Relaxed structures: Ge3N4

In Ge3N4, one Ge atom in 12 (4-fold site) was replaced by B or Bi. All runs used one cell of 28 atoms, in which the atoms and the lattice relaxed.

Ge3N4 (I41/amd), relaxed in r2SCAN (VASP):
{"group": "I4_1/amd", "origin": 2, "cell": {"a": 5.815, "c": 8.223}, "sites": [["Ge", "4a", 0, 0.25, 0.875], ["Ge", "8d", 0, 0, 0.5], ["N", "16h", 0, 0.0162, 0.2581]]}

Ge3N4 (started in I41/amd), relaxed in PBEsol (VASP):
{"group": "Fd-3m", "origin": 2, "cell": {"a": 8.23}, "sites": [["Ge", "8a", 0.125, 0.125, 0.125], ["Ge", "16d", 0, 0, 0.5], ["N", "32e", 0.0081, 0.0081, 0.7419]]}

Ge3N4 (I41/amd), relaxed in vdW-DF2 (VASP):
{"group": "I4_1/amd", "origin": 2, "cell": {"a": 6.015, "c": 8.503}, "sites": [["Ge", "4a", 0, 0.25, 0.875], ["Ge", "8d", 0, 0, 0.5], ["N", "16h", 0, 0.0174, 0.2587]]}

B substituting for Ge (4-fold site) in Ge3N4 (I41/amd), 1 in 12, relaxed in r2SCAN (VASP):
{"group": "P-4m2", "cell": {"a": 5.737, "c": 8.164}, "sites": [["B", "1a", 0, 0, 0], ["Ge", "1c", 0.5, 0.5, 0.5], ["Ge", "2g", 0, 0.5, 0.7502], ["Ge", "4j", 0, 0.2462, 0.3696], ["Ge", "4k", 0.2446, 0.5, 0.1206], ["N", "4j", 0, 0.2365, 0.6152], ["N", "4j", 0, 0.2439, 0.1213], ["N", "4k", 0.2324, 0.5, 0.363], ["N", "4k", 0.267, 0.5, 0.8821]]}

B substituting for Ge (4-fold site) in Ge3N4 (I41/amd), 1 in 12, relaxed in PBEsol (VASP):
{"group": "P-4m2", "cell": {"a": 5.74, "c": 8.165}, "sites": [["B", "1a", 0, 0, 0], ["Ge", "1c", 0.5, 0.5, 0.5], ["Ge", "2g", 0, 0.5, 0.7501], ["Ge", "4j", 0, 0.2459, 0.3692], ["Ge", "4k", 0.2444, 0.5, 0.1206], ["N", "4j", 0, 0.2367, 0.6149], ["N", "4j", 0, 0.2423, 0.1206], ["N", "4k", 0.2324, 0.5, 0.3629], ["N", "4k", 0.267, 0.5, 0.882]]}

B substituting for Ge (4-fold site) in Ge3N4 (I41/amd), 1 in 12, relaxed in vdW-DF2 (VASP):
{"group": "P-4m2", "cell": {"a": 5.927, "c": 8.425}, "sites": [["B", "1a", 0, 0, 0], ["Ge", "1c", 0.5, 0.5, 0.5], ["Ge", "2g", 0, 0.5, 0.75], ["Ge", "4j", 0, 0.2454, 0.3686], ["Ge", "4k", 0.2446, 0.5, 0.12], ["N", "4j", 0, 0.2355, 0.6146], ["N", "4j", 0, 0.2415, 0.1201], ["N", "4k", 0.2304, 0.5, 0.3618], ["N", "4k", 0.2681, 0.5, 0.8824]]}

Bi substituting for Ge (4-fold site) in Ge3N4 (I41/amd), 1 in 12, spin-polarized, relaxed in r2SCAN (VASP):
{"group": "P-4m2", "cell": {"a": 5.914, "c": 8.393}, "sites": [["Bi", "1a", 0, 0, 0], ["Ge", "1c", 0.5, 0.5, 0.5], ["Ge", "2g", 0, 0.5, 0.7482], ["Ge", "4j", 0, 0.2558, 0.3818], ["Ge", "4k", 0.2544, 0.5, 0.134], ["N", "4j", 0, 0.2317, 0.6175], ["N", "4j", 0, 0.292, 0.1523], ["N", "4k", 0.2383, 0.5, 0.373], ["N", "4k", 0.2643, 0.5, 0.8845]]}

Bi substituting for Ge (4-fold site) in Ge3N4 (I41/amd), 1 in 12, spin-polarized, relaxed in PBEsol (VASP):
{"group": "P-4m2", "cell": {"a": 5.918, "c": 8.395}, "sites": [["Bi", "1a", 0, 0, 0], ["Ge", "1c", 0.5, 0.5, 0.5], ["Ge", "2g", 0, 0.5, 0.7483], ["Ge", "4j", 0, 0.2558, 0.3818], ["Ge", "4k", 0.2545, 0.5, 0.1338], ["N", "4j", 0, 0.2316, 0.6177], ["N", "4j", 0, 0.2922, 0.1521], ["N", "4k", 0.2383, 0.5, 0.3729], ["N", "4k", 0.2642, 0.5, 0.8846]]}

Bi substituting for Ge (4-fold site) in Ge3N4 (I41/amd), 1 in 12, spin-polarized, relaxed in vdW-DF2 (VASP):
{"group": "P-4m2", "cell": {"a": 6.128, "c": 8.693}, "sites": [["Bi", "1a", 0, 0, 0], ["Ge", "1c", 0.5, 0.5, 0.5], ["Ge", "2g", 0, 0.5, 0.7478], ["Ge", "4j", 0, 0.2557, 0.3818], ["Ge", "4k", 0.2544, 0.5, 0.1346], ["N", "4j", 0, 0.23, 0.6166], ["N", "4j", 0, 0.2923, 0.1524], ["N", "4k", 0.2372, 0.5, 0.3724], ["N", "4k", 0.2659, 0.5, 0.8848]]}
